Relaxed structures: Mn2Ge

The outermost plane of Mn on both faces of a (10-10) film of Mn2Ge was replaced by Ti, Fe or Ni. The film has 24 atoms in its cell. They relaxed, at the in-plane lattice that an earlier step gave it.

A (10-10) film of Mn2Ge, about 14 Å thick, spin-polarized, relaxed in PBEsol:
24
Lattice="4.1096 0 0 0 4.9759 0 0 0 26.0491" pbc="T T F"
Mn 0 1.244 6.334
Ge 0 3.732 6.485
Mn 2.055 0.003 7.648
Mn 2.055 2.485 7.648
Ge 0 1.244 8.777
Mn 0 3.732 8.928
Mn 2.055 1.244 10.007
Ge 2.055 3.732 10.072
Mn 0 0.003 11.249
Mn 0 2.485 11.249
Ge 2.055 1.244 12.395
Mn 2.055 3.732 12.454
Mn 0 1.244 13.595
Ge 0 3.732 13.654
Mn 2.055 2.491 14.8
Mn 2.055 4.973 14.8
Ge 0 1.244 15.977
Mn 0 3.732 16.042
Mn 2.055 1.244 17.121
Ge 2.055 3.732 17.272
Mn 0 2.491 18.401
Mn 0 4.973 18.401
Ge 2.055 1.244 19.564
Mn 2.055 3.732 19.715

A (10-10) film of Mn2Ge, about 14 Å thick, with Ti for the outermost Mn, spin-polarized, relaxed in PBEsol:
24
Lattice="4.1096 0 0 0 4.9759 0 0 0 26.3874" pbc="T T F"
Ti 0 1.244 6.547
Ge 0 3.732 6.541
Mn 2.055 0.01 7.826
Mn 2.055 2.477 7.826
Ge 0 1.244 9.046
Mn 0 3.732 9.012
Ge 2.055 3.732 10.208
Mn 2.055 1.244 10.274
Mn 0 2.489 11.412
Mn 0 4.975 11.412
Ge 2.055 1.244 12.623
Mn 2.055 3.732 12.581
Mn 0 1.244 13.806
Ge 0 3.732 13.764
Mn 2.055 0.001 14.975
Mn 2.055 2.487 14.975
Mn 0 3.732 16.114
Ge 0 1.244 16.179
Ge 2.055 3.732 17.341
Mn 2.055 1.244 17.375
Mn 0 2.498 18.562
Mn 0 4.965 18.562
Ge 2.055 1.244 19.846
Ti 2.055 3.732 19.84

A (10-10) film of Mn2Ge, about 14 Å thick, with Ti for the outermost Mn, spin-polarized, relaxed in r2SCAN (doubtful):
24
Lattice="4.1096 0 0 0 4.9759 0 0 0 26.3874" pbc="T T F"
Ti 0 1.244 6.133
Ge 0 3.732 6.162
Mn 2.055 0.006 7.474
Mn 2.055 2.482 7.474
Ge 0 1.244 8.71
Mn 0 3.732 8.725
Mn 2.055 1.244 10.026
Ge 2.055 3.732 10.075
Mn 0 2.489 11.285
Mn 0 4.975 11.285
Ge 2.055 1.244 12.505
Mn 2.055 3.732 12.58
Mn 0 1.244 13.807
Ge 0 3.732 13.882
Mn 2.055 0.001 15.102
Mn 2.055 2.487 15.102
Ge 0 1.244 16.312
Mn 0 3.732 16.361
Mn 2.055 1.244 17.662
Ge 2.055 3.732 17.678
Mn 0 2.494 18.913
Mn 0 4.97 18.913
Ge 2.055 1.244 20.225
Ti 2.055 3.732 20.254

A (10-10) film of Mn2Ge, about 14 Å thick, with Fe for the outermost Mn, spin-polarized, relaxed in PBEsol:
24
Lattice="4.1096 0 0 0 4.9759 0 0 0 26.3874" pbc="T T F"
Ge 0 3.732 6.582
Fe 0 1.244 6.732
Mn 2.055 0.013 7.788
Mn 2.055 2.475 7.788
Ge 0 1.244 9.043
Mn 0 3.732 9.028
Ge 2.055 3.732 10.203
Mn 2.055 1.244 10.256
Mn 0 0.002 11.425
Mn 0 2.486 11.425
Ge 2.055 1.244 12.615
Mn 2.055 3.732 12.573
Mn 0 1.244 13.815
Ge 0 3.732 13.772
Mn 2.055 2.49 14.962
Mn 2.055 4.973 14.962
Mn 0 3.732 16.132
Ge 0 1.244 16.184
Ge 2.055 3.732 17.345
Mn 2.055 1.244 17.359
Mn 0 2.501 18.599
Mn 0 4.963 18.599
Fe 2.055 3.732 19.655
Ge 2.055 1.244 19.805

A (10-10) film of Mn2Ge, about 14 Å thick, with Fe for the outermost Mn, spin-polarized, relaxed in r2SCAN (doubtful):
24
Lattice="4.1096 0 0 0 4.9759 0 0 0 26.3874" pbc="T T F"
Fe 0 1.244 6.232
Ge 0 3.732 6.183
Mn 2.055 0.015 7.423
Mn 2.055 2.473 7.423
Ge 0 1.244 8.68
Mn 0 3.732 8.761
Mn 2.055 1.244 10
Ge 2.055 3.732 10.09
Mn 0 2.49 11.28
Mn 0 4.974 11.28
Ge 2.055 1.244 12.485
Mn 2.055 3.732 12.597
Mn 0 1.244 13.79
Ge 0 3.732 13.902
Mn 2.055 0.002 15.107
Mn 2.055 2.486 15.107
Ge 0 1.244 16.298
Mn 0 3.732 16.387
Mn 2.055 1.244 17.626
Ge 2.055 3.732 17.707
Mn 0 2.503 18.964
Mn 0 4.961 18.964
Ge 2.055 1.244 20.204
Fe 2.055 3.732 20.155

A (10-10) film of Mn2Ge, about 14 Å thick, with Ni for the outermost Mn, spin-polarized, relaxed in PBEsol:
24
Lattice="4.1096 0 0 0 4.9759 0 0 0 26.3874" pbc="T T F"
Ni 0 1.244 6.608
Ge 0 3.732 6.648
Mn 2.055 2.512 7.719
Mn 2.055 4.951 7.719
Ge 0 1.244 8.872
Mn 0 3.732 9.141
Mn 2.055 1.244 9.961
Ge 2.055 3.732 10.317
Mn 0 2.49 11.385
Mn 0 4.974 11.385
Ge 2.055 1.244 12.411
Mn 2.055 3.732 12.754
Mn 0 1.244 13.634
Ge 0 3.732 13.977
Mn 2.055 0.002 15.002
Mn 2.055 2.486 15.002
Ge 0 1.244 16.07
Mn 0 3.732 16.427
Mn 2.055 1.244 17.246
Ge 2.055 3.732 17.515
Mn 0 0.024 18.669
Mn 0 2.464 18.669
Ge 2.055 1.244 19.739
Ni 2.055 3.732 19.779

A (10-10) film of Mn2Ge, about 14 Å thick, with Ni for the outermost Mn, spin-polarized, relaxed in r2SCAN (doubtful):
24
Lattice="4.1096 0 0 0 4.9759 0 0 0 26.3874" pbc="T T F"
Ge 0 3.732 6.085
Ni 0 1.244 6.241
Mn 2.055 2.492 7.22
Mn 2.055 4.972 7.22
Ge 0 1.244 8.575
Mn 0 3.732 8.715
Mn 2.055 1.244 9.892
Ge 2.055 3.732 10.121
Mn 0 2.489 11.26
Mn 0 4.975 11.26
Ge 2.055 1.244 12.434
Mn 2.055 3.732 12.631
Mn 0 1.244 13.757
Ge 0 3.732 13.953
Mn 2.055 0.001 15.128
Mn 2.055 2.487 15.128
Ge 0 1.244 16.266
Mn 0 3.732 16.496
Mn 2.055 1.244 17.672
Ge 2.055 3.732 17.813
Mn 0 0.004 19.168
Mn 0 2.484 19.168
Ni 2.055 3.732 20.146
Ge 2.055 1.244 20.303
